Relaxed structures: CdTe

Biaxial strain was applied to CdTe in the (001) plane. Positive strain is tensile. The atoms and the rest of the lattice relaxed, so that the only stress is the imposed one.

CdTe (F-43m), -0.5% biaxial strain in the (001) plane, relaxed in PBEsol (Quantum ESPRESSO):
{"group": "I-4m2", "cell": {"a": 4.574, "c": 6.546}, "sites": [["Cd", "2a", 0, 0, 0], ["Te", "2d", 0, 0.5, 0.75]]}

CdTe (F-43m), -0.5% biaxial strain in the (001) plane, relaxed in PBE (GPAW):
{"group": "I-4m2", "cell": {"a": 4.64, "c": 6.637}, "sites": [["Cd", "2a", 0, 0, 0], ["Te", "2d", 0, 0.5, 0.75]]}

CdTe (F-43m), +0.5% biaxial strain in the (001) plane, relaxed in PBE (GPAW):
{"group": "I-4m2", "cell": {"a": 4.687, "c": 6.553}, "sites": [["Cd", "2a", 0, 0, 0], ["Te", "2d", 0, 0.5, 0.75]]}

CdTe (F-43m), +1% biaxial strain in the (001) plane, relaxed in PBE (GPAW):
{"group": "I-4m2", "cell": {"a": 4.71, "c": 6.51}, "sites": [["Cd", "2a", 0, 0, 0], ["Te", "2d", 0, 0.5, 0.75]]}

CdTe (F-43m), +1% biaxial strain in the (001) plane, other dimensions held, relaxed in PBEsol (Quantum ESPRESSO):
{"group": "I-4m2", "cell": {"a": 4.643, "c": 6.502}, "sites": [["Cd", "2a", 0, 0, 0], ["Te", "2c", 0, 0.5, 0.25]]}

CdTe (F-43m), +1% biaxial strain in the (001) plane, other dimensions held, relaxed in PBE (GPAW):
{"group": "I-4m2", "cell": {"a": 4.71, "c": 6.595}, "sites": [["Cd", "2a", 0, 0, 0], ["Te", "2d", 0, 0.5, 0.75]]}
